Relaxed structures: VO

Biaxial strain was applied to VO in the (110) plane. Positive strain is tensile. The atoms and the rest of the lattice relaxed, so that the only stress is the imposed one.

VO (Fm-3m), -3% biaxial strain in the (110) plane, spin-polarized, relaxed in PBEsol (VASP):
{"group": "C2/m", "cell": {"a": 4.212, "b": 4.065, "c": 2.874, "beta": 132.78}, "sites": [["O", "2b", 0, 0.5, 0], ["V", "2a", 0, 0, 0]]}

VO (Fm-3m), -1.5% biaxial strain in the (110) plane, spin-polarized, relaxed in PBEsol (VASP):
{"group": "C2/m", "cell": {"a": 4.203, "b": 4.128, "c": 2.919, "beta": 133.86}, "sites": [["O", "2b", 0, 0.5, 0], ["V", "2a", 0, 0, 0]]}

VO (Fm-3m), +1.5% biaxial strain in the (110) plane, spin-polarized, relaxed in PBEsol (VASP):
{"group": "C2/m", "cell": {"a": 4.169, "b": 4.253, "c": 2.892, "beta": 133.82}, "sites": [["O", "2b", 0, 0.5, 0], ["V", "2a", 0, 0, 0]]}

VO (Fm-3m), +3% biaxial strain in the (110) plane, spin-polarized, relaxed in PBEsol (VASP):
{"group": "C2/m", "cell": {"a": 4.153, "b": 4.316, "c": 2.826, "beta": 132.69}, "sites": [["O", "2b", 0, 0.5, 0], ["V", "2a", 0, 0, 0]]}

VO (Fm-3m), +3% biaxial strain in the (110) plane, other dimensions held, spin-polarized, relaxed in PBEsol (VASP):
{"group": "Immm", "cell": {"a": 2.963, "b": 3.052, "c": 4.316}, "sites": [["O", "2c", 0, 0, 0.5], ["V", "2a", 0, 0, 0]]}
